Relaxed structures: SnGeSeTe

The amount of I in SnGeSeTe was varied, by putting it in place of one Se atom in cells of 28 and 16 atoms. In each cell the atoms and the lattice relaxed.

I substituting for Se in SnGeSeTe (R3m), 14.3% I, relaxed in PBEsol (GPAW):
{"group": "R3", "cell": {"a": 11.045, "c": 21.631}, "sites": [["Ge", "3a", 0, 0, 0.2013], ["Ge", "9b", 0.0581, 0.8018, 0.8691], ["Ge", "9b", 0.1445, 0.4316, 0.2029], ["I", "3a", 0, 0, 0.9566], ["Se", "9b", 0.0467, 0.8102, 0.6209], ["Se", "9b", 0.1417, 0.4292, 0.9549], ["Sn", "3a", 0, 0, 0.6922], ["Sn", "9b", 0.045, 0.8078, 0.3587], ["Sn", "9b", 0.121, 0.3986, 0.6986], ["Te", "3a", 0, 0, 0.4652], ["Te", "9b", 0.052, 0.8151, 0.1302], ["Te", "9b", 0.148, 0.4283, 0.4686]]}

I substituting for Se in SnGeSeTe (R3m), 25% I, relaxed in PBEsol (GPAW):
{"group": "R3m", "cell": {"a": 8.303, "c": 21.887}, "sites": [["Ge", "3a", 0, 0, 0.0173], ["Ge", "9b", 0.1687, 0.3375, 0.3509], ["I", "3a", 0, 0, 0.2669], ["Se", "9b", 0.1667, 0.3334, 0.6005], ["Sn", "3a", 0, 0, 0.5275], ["Sn", "9b", 0.0293, 0.5146, 0.5214], ["Te", "3a", 0, 0, 0.7539], ["Te", "9b", 0.1667, 0.3333, 0.0893]]}
